Relaxed structures: WMoSe3Te

One point defect at a time was put into WMoSe3Te: Se-on-Mo antisite; W vacancy; Se-on-W antisite. The perfect cell has 24 atoms. Its lattice was held, and the atoms relaxed.

A neutral Se-on-Mo antisite in WMoSe3Te (P3m1), 24-atom cell, relaxed in rev-vdW-DF2 (VASP):
24
Lattice="6.721 0 0 -3.3605 5.8206 0 0 0 13.3001" pbc="T T T"
Se 4.922 0.902 1.639
Se 1.684 0.843 1.676
Se -0.108 3.948 1.676
Se 3.312 3.852 1.743
Mo 3.341 1.845 3.364
Mo -1.731 4.821 3.393
Mo 1.588 4.881 3.364
Se 0.651 2.316 3.498
Se 5.081 0.994 4.92
Se 3.306 3.849 5.019
Se 1.788 0.824 5.177
Se -0.072 4.047 5.177
Se -0.028 1.924 8.171
Se 3.341 1.923 8.166
Se -1.707 4.835 8.176
Se 1.656 4.842 8.166
W 1.658 0.96 9.819
W 5.013 0.954 9.827
W -0.02 3.866 9.819
W 3.329 3.862 9.817
Te -0.025 1.926 11.73
Te 3.333 1.928 11.734
Te -1.707 4.835 11.722
Te 1.655 4.833 11.734

A neutral W vacancy in WMoSe3Te (P3m1), 24-atom cell, spin-polarized, relaxed in rev-vdW-DF2 (VASP):
{"group": "P3m1", "cell": {"a": 6.721, "c": 13.3}, "sites": [["Mo", "1b", "1/3", "2/3", 0.2592], ["Mo", "3d", 0.3342, 0.1671, 0.2578], ["Se", "1a", 0, 0, 0.1336], ["Se", "1a", 0, 0, 0.3813], ["Se", "1b", "1/3", "2/3", 0.62], ["Se", "3d", 0.0018, 0.5009, 0.1334], ["Se", "3d", 0.3103, 0.1552, 0.6123], ["Se", "3d", 0.5006, 0.0013, 0.3831], ["Te", "1b", "1/3", "2/3", 0.8559], ["Te", "3d", 0.3358, 0.1679, 0.8894], ["W", "3d", 0.5232, 0.0464, 0.7276]]}

A neutral Se-on-W antisite in WMoSe3Te (P3m1), 24-atom cell, relaxed in rev-vdW-DF2 (VASP):
24
Lattice="6.721 0 0 -3.3605 5.8206 0 0 0 13.3001" pbc="T T T"
Se 5.061 0.988 1.737
Se 3.382 3.896 1.737
Se 1.702 0.988 1.752
Se 0.034 3.905 1.751
Mo 0.018 1.958 3.4
Mo 3.385 1.96 3.399
Mo -1.66 4.864 3.4
Mo 1.715 4.876 3.395
Se 0.038 3.907 5.041
Se 1.702 0.987 5.054
Se 5.059 0.987 5.06
Se 3.38 3.895 5.06
Se -0.125 2.146 7.907
Se -1.569 4.646 7.907
Se 3.372 1.952 8.226
Se 1.701 4.867 8.3
Se 0.98 0.571 9.668
W 5.137 1.204 9.817
W -0.137 3.806 9.801
W 3.607 3.855 9.817
Te 1.705 4.87 11.56
Te 3.344 1.935 11.776
Te -0.077 2.04 11.991
Te -1.637 4.741 11.991
